Relaxed structures: KCu3S2

In KCu3S2, a fraction x of the K atoms was replaced by Rb. Every composition used one cell of 12 atoms with 2 of these sites, and the atoms and the lattice relaxed.

RbCu3S2 (C2/m), relaxed in PBEsol (VASP):
{"group": "C2/m", "cell": {"a": 14.426, "b": 3.846, "c": 8.374, "beta": 111.94}, "sites": [["Cu", "4i", 0.0613, 0, 0.4086], ["Cu", "4i", 0.0907, 0.5, 0.6327], ["Cu", "4i", 0.1893, 0.5, 0.4275], ["Rb", "4i", 0.1367, 0, 0.0452], ["S", "4i", 0.0243, 0.5, 0.2442], ["S", "4i", 0.1901, 0, 0.6765]]}
